Relaxed structures: ZnSnAs2

One point defect at a time was put into ZnSnAs2: Zn vacancy; Sn vacancy; Zn interstitial. The perfect cell has 36 atoms. Its lattice was held, and the atoms relaxed.

A neutral Zn vacancy in ZnSnAs2 (P3m1), 36-atom cell, spin-polarized, relaxed in PBE (Quantum ESPRESSO):
{"group": "R3m", "cell": {"a": 12.588, "c": 20.726}, "sites": [["As", "3a", 0, 0, 0.2295], ["As", "3a", 0, 0, 0.5633], ["As", "3a", 0, 0, 0.8878], ["As", "9b", 0.207, 0.1035, 0.7482], ["As", "9b", 0.2216, 0.1108, 0.4128], ["As", "9b", 0.222, 0.4441, 0.7462], ["As", "18c", 0.0005, 0.3347, 0.2296], ["Sn", "9b", 0.2162, 0.1081, 0.9528], ["Sn", "9b", 0.2218, 0.4436, 0.9526], ["Sn", "9b", 0.2221, 0.111, 0.6222], ["Zn", "3a", 0, 0, 0.1032], ["Zn", "3a", 0, 0, 0.4366], ["Zn", "18c", 0.0049, 0.3371, 0.435]]}

A neutral Sn vacancy in ZnSnAs2 (P3m1), 36-atom cell, spin-polarized, relaxed in PBE (Quantum ESPRESSO):
{"group": "R3m", "cell": {"a": 12.588, "c": 20.726}, "sites": [["As", "3a", 0, 0, 0.3023], ["As", "3a", 0, 0, 0.6314], ["As", "3a", 0, 0, 0.9691], ["As", "9b", 0.0969, 0.1938, 0.1251], ["As", "9b", 0.1097, 0.5548, 0.1162], ["As", "9b", 0.111, 0.2219, 0.7844], ["As", "18c", 0.0003, 0.332, 0.9656], ["Sn", "3a", 0, 0, 0.5042], ["Sn", "3a", 0, 0, 0.8427], ["Sn", "18c", 0.0041, 0.328, 0.1713], ["Zn", "9b", 0.1094, 0.5547, 0.6695], ["Zn", "9b", 0.1107, 0.5554, 0.3251], ["Zn", "9b", 0.1109, 0.2219, 0.3239]]}

A neutral Zn interstitial in ZnSnAs2 (P3m1), 36-atom cell, spin-polarized, relaxed in PBE (Quantum ESPRESSO):
{"group": "R3m", "cell": {"a": 12.588, "c": 20.726}, "sites": [["As", "9b", 0.1087, 0.2174, 0.524], ["As", "9b", 0.1105, 0.5552, 0.5243], ["As", "9b", 0.1111, 0.5555, 0.8587], ["As", "9b", 0.2157, 0.1079, 0.0067], ["As", "9b", 0.222, 0.4439, 0.0083], ["As", "9b", 0.222, 0.111, 0.6745], ["Sn", "9b", 0.1093, 0.5546, 0.397], ["Sn", "9b", 0.111, 0.5555, 0.0645], ["Sn", "9b", 0.1111, 0.5556, 0.7328], ["Zn", "3a", 0, 0, 0.9299], ["Zn", "9b", 0.2182, 0.4364, 0.5432], ["Zn", "9b", 0.2203, 0.1102, 0.2156], ["Zn", "9b", 0.2212, 0.4425, 0.2147]]}
